SrH2F4 (Fddd)

SrH2F4 was modelled from CaH2F4 (Fddd) by replacing Ca by Sr.

HSE06: hybrid DFT (VASP), gave the structure
r2SCAN: meta-GGA DFT (VASP), relaxed for itself
PET-MAD-S 1.6: machine-learned potential, relaxed for itself

Computing times, on virtual CPUs of a shared Intel Xeon server
Method | k-points | One run
HSE06 (VASP) | 2×2×2 | 7 min on 2 CPUs
r2SCAN (VASP) | 5×5×5 | 5.7 min on 4 CPUs
DD-RSH-CAM (VASP) | 3×3×3 | 5.3 min on 12 CPUs
PET-MAD-S 1.6 | n/a | under 1 s on 1 CPU
One run is the wall time to compute the 14-atom cell from scratch, at fixed geometry with those k-points, plus any analysis of its bands, orbitals and charges, which differs between methods. One run of DD-RSH-CAM (VASP) leaves out the run for its permittivity. Semilocal runs correct the energies, forces and stresses of HSE06 (VASP) for a coarse k-mesh, and a single run's time leaves them out.

The HSE06 k-mesh is coarse, which can put its gap about 0.1 eV off.

Property | HSE06 | r2SCAN | PET-MAD-S 1.6
Band gap (eV) | 9.66 | 8.32 | n/a
Formation energy (eV/atom) | −2.752 | −2.818 | −2.821
Volume per atom (Å³) | 12.61 | 12.26 | 12.36
Bulk modulus (GPa) | 47 | 49 | 50
Harmonic-mean electron mass (m_e) | n/a | 0.563 | n/a

In HSE06 the gap is direct; the valence edge is mainly F p; the conduction edge is mainly F s and Sr s. The hybrid DD-RSH-CAM in the program VASP disagrees on the band gap, giving 14.14 eV. GLLB-SC in the program GPAW has no result, as it didn't converge within the allowed steps.

At 0 K, PBEsol in the program VASP finds no imaginary vibration at the zone centre.

The crystal is orthorhombic (Fddd). Its primitive cell in POSCAR format:
SrH2F4
1.0
0 5.3431 5.7629
2.8661 0 5.7629
2.8661 5.3431 0
H F Sr
4 8 2
Direct
0.1257 0.1257 0.3743
0.1243 0.1243 0.8757
0.3743 0.3743 0.1257
0.8757 0.8757 0.1243
0.9012 0.345 0.9707
0.3488 0.905 0.2793
0.345 0.9012 0.7831
0.905 0.3488 0.4669
0.7831 0.9707 0.345
0.4669 0.2793 0.905
0.9707 0.7831 0.9012
0.2793 0.4669 0.3488
0.75 0.75 0.75
0.5 0.5 0.5